Relaxed structures: VN

Films of VN with (11-20) faces were cut to different thicknesses. Each has the bulk's composition, and bare surfaces. The in-plane lattice was held at the bulk's, and all atoms relaxed.

VN (P-6m2), relaxed in PBE (GPAW):
{"group": "P-6m2", "cell": {"a": 2.748, "c": 2.655}, "sites": [["N", "1a", 0, 0, 0], ["V", "1d", "1/3", "2/3", 0.5]]}

The (11-20) surface of VN (P-6m2), 4.1 Å film, relaxed in PBE (GPAW):
6
Lattice="2.6551 0 0 0 4.7595 0 0 0 15.742" pbc="T T F"
N 0 0.704 6.57
V 1.328 4.086 6.602
V 1.328 1.555 7.871
N 0 3.143 7.871
V 1.328 4.086 9.14
N 0 0.704 9.172

The (11-20) surface of VN (P-6m2), 5.5 Å film, relaxed in PBE (GPAW):
8
Lattice="2.6551 0 0 0 4.7595 0 0 0 17.113" pbc="T T F"
N 0 0.702 6.598
V 1.328 4.091 6.614
V 1.328 1.574 7.85
N 0 3.152 7.823
N 0 0.772 9.29
V 1.328 3.953 9.263
V 1.328 1.712 10.499
N 0 3.082 10.515

The (11-20) surface of VN (P-6m2), 6.9 Å film, relaxed in PBE (GPAW):
10
Lattice="2.6551 0 0 0 4.7595 0 0 0 18.484" pbc="T T F"
N 0 0.696 6.595
V 1.328 4.086 6.606
N 0 3.155 7.842
V 1.328 1.578 7.854
N 0 0.802 9.242
V 1.328 3.966 9.242
V 1.328 1.578 10.63
N 0 3.155 10.642
N 0 0.696 11.889
V 1.328 4.086 11.878

The (11-20) surface of VN (P-6m2), 8.2 Å film, relaxed in PBE (GPAW):
12
Lattice="2.6551 0 0 0 4.7595 0 0 0 19.855" pbc="T T F"
N 0 0.698 6.589
V 1.328 4.085 6.6
V 1.328 1.574 7.85
N 0 3.154 7.842
V 1.328 3.97 9.242
N 0 0.798 9.253
V 1.328 1.59 10.613
N 0 3.178 10.602
N 0 0.774 12.013
V 1.328 3.954 12.005
V 1.328 1.705 13.255
N 0 3.078 13.266
